Relaxed structures: Nb2IrSi2

In Nb2IrSi2, one Si atom in 12 (next to 1 Ir, 7 Nb and 1 Si) was replaced by Al or Bi. All runs used one cell of 30 atoms, in which the atoms and the lattice relaxed.

Nb2IrSi2 (C2/m), relaxed in r2SCAN:
{"group": "C2/m", "cell": {"a": 10.042, "b": 3.792, "c": 9.167, "beta": 118.98}, "sites": [["Ir", "4i", 0.2135, 0.5, 0.8634], ["Nb", "4i", 0.021, 0, 0.1834], ["Nb", "4i", 0.1879, 0, 0.5993], ["Si", "4i", 0.0268, 0.5, 0.3861], ["Si", "4i", 0.1336, 0.5, 0.0696]]}

Nb2IrSi2 (C2/m), relaxed in PBEsol:
{"group": "C2/m", "cell": {"a": 9.948, "b": 3.801, "c": 9.086, "beta": 118.69}, "sites": [["Ir", "4i", 0.2139, 0.5, 0.8636], ["Nb", "4i", 0.0192, 0, 0.1831], ["Nb", "4i", 0.1871, 0, 0.5991], ["Si", "4i", 0.0288, 0.5, 0.3863], ["Si", "4i", 0.1338, 0.5, 0.0717]]}

Nb2IrSi2 (C2/m), relaxed in r2SCAN+SOC:
{"group": "C2/m", "cell": {"a": 10.037, "b": 3.79, "c": 9.166, "beta": 118.96}, "sites": [["Ir", "4i", 0.2136, 0.5, 0.8635], ["Nb", "4i", 0.021, 0, 0.1835], ["Nb", "4i", 0.1878, 0, 0.5993], ["Si", "4i", 0.0268, 0.5, 0.386], ["Si", "4i", 0.1335, 0.5, 0.0697]]}

Nb2IrSi2 (C2/m), relaxed in HSE06:
{"group": "C2/m", "cell": {"a": 10.018, "b": 3.772, "c": 9.129, "beta": 118.95}, "sites": [["Ir", "4i", 0.213, 0.5, 0.8633], ["Nb", "4i", 0.0215, 0, 0.1832], ["Nb", "4i", 0.1877, 0, 0.5997], ["Si", "4i", 0.0272, 0.5, 0.3858], ["Si", "4i", 0.1336, 0.5, 0.0695]]}

Nb2IrSi2 (C2/m), relaxed in HSE12s:
{"group": "C2/m", "cell": {"a": 10.009, "b": 3.76, "c": 9.12, "beta": 119.02}, "sites": [["Ir", "4i", 0.213, 0.5, 0.8635], ["Nb", "4i", 0.0218, 0, 0.1834], ["Nb", "4i", 0.1881, 0, 0.5998], ["Si", "4i", 0.0266, 0.5, 0.3856], ["Si", "4i", 0.1337, 0.5, 0.0692]]}

Al substituting for Si (next to 1 Ir, 7 Nb and 1 Si) in Nb2IrSi2 (C2/m), 1 in 12, relaxed in r2SCAN:
30
Lattice="5.0273 -5.7018 -0.0034 -5.0273 -5.7018 0.0034 4.4381 0 -8.0414" pbc="T T T"
Si 5.47 -9.508 -7.484
Si 5.47 -5.702 -7.479
Si 5.47 -1.896 -7.484
Ir 6.708 -7.602 -6.959
Ir 1.682 -5.702 -6.956
Ir 6.708 -3.801 -6.959
Nb 3.826 -7.597 -6.566
Nb 3.826 -3.807 -6.566
Nb -1.199 -5.702 -6.549
Si 2.998 -5.702 -4.95
Si 2.988 -9.497 -4.945
Si 2.988 -1.907 -4.945
Nb 0.749 -7.666 -4.847
Nb 5.801 -5.702 -4.821
Nb 0.749 -3.738 -4.847
Nb 3.675 -7.606 -3.224
Nb -1.407 -5.702 -3.222
Nb 3.675 -3.797 -3.224
Si 1.454 -9.497 -3.099
Al 1.428 -5.702 -3.094
Si 1.454 -1.906 -3.099
Nb 5.643 -5.702 -1.482
Nb 0.616 -7.634 -1.442
Nb 0.616 -3.769 -1.442
Ir -2.261 -7.598 -1.086
Ir -2.261 -3.806 -1.086
Ir 2.782 -5.702 -1.049
Si -1.031 -9.5 -0.567
Si -1.016 -5.702 -0.579
Si -1.031 -1.903 -0.567

Al substituting for Si (next to 1 Ir, 7 Nb and 1 Si) in Nb2IrSi2 (C2/m), 1 in 12, relaxed in PBEsol:
30
Lattice="4.9819 -5.7128 0.0075 -4.9819 -5.7128 -0.0075 4.3806 0 -7.9845" pbc="T T T"
Si 5.397 -9.526 -7.412
Si 5.399 -5.713 -7.408
Si 5.397 -1.9 -7.412
Ir 6.631 -7.616 -6.903
Ir 1.652 -5.713 -6.912
Ir 6.631 -3.809 -6.903
Nb 3.763 -7.61 -6.524
Nb -1.215 -5.713 -6.516
Nb 3.763 -3.815 -6.524
Si 2.972 -9.514 -4.907
Si 2.979 -5.713 -4.91
Si 2.972 -1.911 -4.907
Nb 0.744 -7.684 -4.815
Nb 5.744 -5.713 -4.78
Nb 0.744 -3.742 -4.815
Nb 3.629 -7.62 -3.199
Nb -1.415 -5.713 -3.207
Nb 3.629 -3.806 -3.199
Si 1.417 -9.519 -3.08
Al 1.387 -5.713 -3.079
Si 1.417 -1.906 -3.08
Nb 5.601 -5.713 -1.455
Nb 0.621 -7.649 -1.43
Nb 0.621 -3.776 -1.43
Ir -2.242 -7.613 -1.083
Ir -2.242 -3.813 -1.083
Ir 2.752 -5.713 -1.04
Si -1.019 -9.52 -0.581
Si -1.002 -5.713 -0.594
Si -1.019 -1.906 -0.581

Al substituting for Si (next to 1 Ir, 7 Nb and 1 Si) in Nb2IrSi2 (C2/m), 1 in 12, relaxed in HSE06:
30
Lattice="5.0143 -5.675 -0.0008 -5.0143 -5.675 0.0008 4.4225 0 -8.0029" pbc="T T T"
Si 5.451 -9.464 -7.447
Si 5.454 -5.675 -7.441
Si 5.451 -1.886 -7.447
Ir 6.692 -7.567 -6.926
Ir 1.679 -5.675 -6.928
Ir 6.692 -3.783 -6.926
Nb 3.815 -7.56 -6.535
Nb -1.197 -5.675 -6.521
Nb 3.815 -3.79 -6.535
Si 2.983 -9.452 -4.925
Si 2.991 -5.675 -4.928
Si 2.983 -1.898 -4.925
Nb 0.745 -7.627 -4.828
Nb 5.784 -5.675 -4.799
Nb 0.745 -3.723 -4.828
Nb 3.664 -7.573 -3.206
Nb -1.405 -5.675 -3.208
Nb 3.664 -3.776 -3.206
Si 1.444 -9.451 -3.082
Al 1.42 -5.675 -3.074
Si 1.444 -1.899 -3.082
Nb 5.626 -5.675 -1.471
Nb 0.611 -7.599 -1.431
Nb 0.611 -3.751 -1.431
Ir -2.26 -7.56 -1.079
Ir -2.26 -3.79 -1.079
Ir 2.771 -5.675 -1.04
Si -1.031 -9.455 -0.568
Si -1.012 -5.675 -0.579
Si -1.031 -1.895 -0.568

Bi substituting for Si (next to 1 Ir, 7 Nb and 1 Si) in Nb2IrSi2 (C2/m), 1 in 12, relaxed in r2SCAN:
30
Lattice="5.0882 -5.7464 -0.0268 -5.0882 -5.7464 0.0268 4.5289 0 -8.0818" pbc="T T T"
Si 5.599 -9.611 -7.521
Si 5.552 -5.746 -7.546
Si 5.599 -1.882 -7.521
Ir 6.822 -7.643 -7.024
Ir 6.822 -3.85 -7.024
Ir 1.755 -5.746 -6.86
Nb 3.923 -7.703 -6.63
Nb -1.165 -5.746 -6.573
Nb 3.923 -3.79 -6.63
Si 3.339 -5.746 -5.066
Si 3.028 -9.563 -4.967
Si 3.028 -1.93 -4.967
Nb 0.692 -7.928 -4.894
Nb 5.994 -5.746 -4.869
Nb 0.692 -3.565 -4.894
Nb 3.816 -7.674 -3.268
Bi 1.337 -5.746 -3.267
Nb 3.816 -3.819 -3.268
Nb -1.581 -5.746 -3.197
Si 1.498 -9.585 -3.089
Si 1.498 -1.907 -3.089
Nb 5.713 -5.746 -1.507
Nb 0.583 -7.739 -1.379
Nb 0.583 -3.754 -1.379
Ir -2.297 -7.676 -1.068
Ir -2.297 -3.817 -1.068
Ir 2.833 -5.746 -1.041
Si -1.042 -9.592 -0.55
Si -1.087 -5.746 -0.522
Si -1.042 -1.9 -0.55

Bi substituting for Si (next to 1 Ir, 7 Nb and 1 Si) in Nb2IrSi2 (C2/m), 1 in 12, relaxed in PBEsol:
30
Lattice="5.0343 -5.7641 -0.0109 -5.0343 -5.7641 0.0109 4.4561 0 -8.0164" pbc="T T T"
Si 5.454 -5.764 -7.457
Si 5.513 -9.639 -7.445
Si 5.513 -1.889 -7.445
Ir 6.725 -7.663 -6.962
Ir 6.725 -3.865 -6.962
Ir 1.711 -5.764 -6.801
Nb 3.84 -7.736 -6.575
Nb 3.84 -3.792 -6.575
Nb -1.189 -5.764 -6.535
Si 3.316 -5.764 -5.027
Si 2.999 -9.595 -4.921
Nb 0.687 -7.953 -4.861
Nb 0.687 -3.575 -4.861
Si 2.999 -1.933 -4.921
Nb 5.928 -5.764 -4.816
Bi 1.308 -5.764 -3.259
Nb 3.745 -7.696 -3.235
Nb -1.576 -5.764 -3.176
Nb 3.745 -3.832 -3.235
Si 1.448 -9.618 -3.064
Si 1.448 -1.91 -3.064
Nb 5.664 -5.764 -1.475
Nb 0.592 -7.75 -1.37
Nb 0.592 -3.778 -1.37
Ir -2.271 -7.702 -1.071
Ir -2.271 -3.826 -1.071
Ir 2.797 -5.764 -1.023
Si -1.024 -9.622 -0.569
Si -1.024 -1.906 -0.569
Si -1.08 -5.764 -0.531

Bi substituting for Si (next to 1 Ir, 7 Nb and 1 Si) in Nb2IrSi2 (C2/m), 1 in 12, relaxed in r2SCAN+SOC:
30
Lattice="5.0855 -5.7455 -0.026 -5.0855 -5.7455 0.026 4.5253 0 -8.0809" pbc="T T T"
Si 5.594 -9.61 -7.52
Si 5.546 -5.746 -7.544
Si 5.594 -1.881 -7.52
Ir 6.818 -7.642 -7.023
Ir 6.818 -3.849 -7.023
Ir 1.754 -5.746 -6.86
Nb 3.918 -7.702 -6.629
Nb -1.166 -5.746 -6.573
Nb 3.918 -3.789 -6.629
Si 3.337 -5.746 -5.065
Si 3.028 -9.562 -4.966
Si 3.028 -1.929 -4.966
Nb 0.694 -7.926 -4.895
Nb 5.992 -5.746 -4.868
Nb 0.694 -3.565 -4.895
Nb 3.813 -7.674 -3.267
Bi 1.33 -5.746 -3.265
Nb 3.813 -3.817 -3.267
Nb -1.584 -5.746 -3.195
Si 1.496 -9.583 -3.089
Si 1.496 -1.908 -3.089
Nb 5.71 -5.746 -1.506
Nb 0.583 -7.738 -1.378
Nb 0.583 -3.753 -1.378
Ir -2.296 -7.675 -1.068
Ir -2.296 -3.816 -1.068
Ir 2.831 -5.746 -1.039
Si -1.04 -9.591 -0.551
Si -1.04 -1.9 -0.551
Si -1.086 -5.746 -0.523

Bi substituting for Si (next to 1 Ir, 7 Nb and 1 Si) in Nb2IrSi2 (C2/m), 1 in 12, relaxed in HSE06:
30
Lattice="5.0695 -5.7208 -0.0215 -5.0695 -5.7208 0.0215 4.5041 0 -8.0422" pbc="T T T"
Si 5.571 -9.568 -7.482
Si 5.525 -5.721 -7.506
Si 5.571 -1.873 -7.482
Ir 6.793 -7.609 -6.989
Ir 6.793 -3.833 -6.989
Ir 1.747 -5.721 -6.83
Nb 3.903 -7.667 -6.596
Nb 3.903 -3.774 -6.596
Nb -1.163 -5.721 -6.546
Si 3.324 -5.721 -5.04
Si 3.017 -9.518 -4.946
Nb 0.688 -7.882 -4.871
Nb 0.688 -3.56 -4.871
Si 3.017 -1.924 -4.946
Nb 5.977 -5.721 -4.842
Nb 3.791 -7.64 -3.247
Nb -1.578 -5.721 -3.188
Bi 1.329 -5.721 -3.247
Nb 3.791 -3.802 -3.247
Si 1.482 -9.54 -3.073
Si 1.482 -1.902 -3.073
Nb 5.686 -5.721 -1.492
Nb 0.578 -7.7 -1.373
Nb 0.578 -3.742 -1.373
Ir -2.293 -7.64 -1.065
Ir -2.293 -3.801 -1.065
Ir 2.818 -5.721 -1.038
Si -1.04 -9.549 -0.55
Si -1.083 -5.721 -0.522
Si -1.04 -1.892 -0.55

Bi substituting for Si (next to 1 Ir, 7 Nb and 1 Si) in Nb2IrSi2 (C2/m), 1 in 12, relaxed in HSE12s:
30
Lattice="5.0649 -5.7012 -0.0247 -5.0649 -5.7012 0.0247 4.505 0 -8.0347" pbc="T T T"
Si 5.571 -9.535 -7.48
Si 5.528 -5.701 -7.503
Si 5.571 -1.867 -7.48
Ir 6.792 -7.583 -6.984
Ir 6.792 -3.819 -6.984
Ir 1.748 -5.701 -6.824
Nb 3.907 -7.641 -6.589
Nb 3.907 -3.761 -6.589
Nb -1.156 -5.701 -6.535
Si 3.316 -5.701 -5.036
Si 3.013 -9.487 -4.942
Nb 0.688 -7.852 -4.867
Nb 0.688 -3.55 -4.867
Si 3.013 -1.916 -4.942
Nb 5.969 -5.701 -4.841
Nb 3.793 -7.616 -3.243
Nb -1.569 -5.701 -3.181
Bi 1.336 -5.701 -3.238
Nb 3.793 -3.787 -3.243
Si 1.488 -9.507 -3.07
Si 1.488 -1.896 -3.07
Nb 5.68 -5.701 -1.496
Nb 0.575 -7.675 -1.374
Nb 0.575 -3.727 -1.374
Ir -2.292 -7.615 -1.062
Ir -2.292 -3.788 -1.062
Ir 2.817 -5.701 -1.036
Si -1.04 -9.517 -0.544
Si -1.084 -5.701 -0.518
Si -1.04 -1.886 -0.544
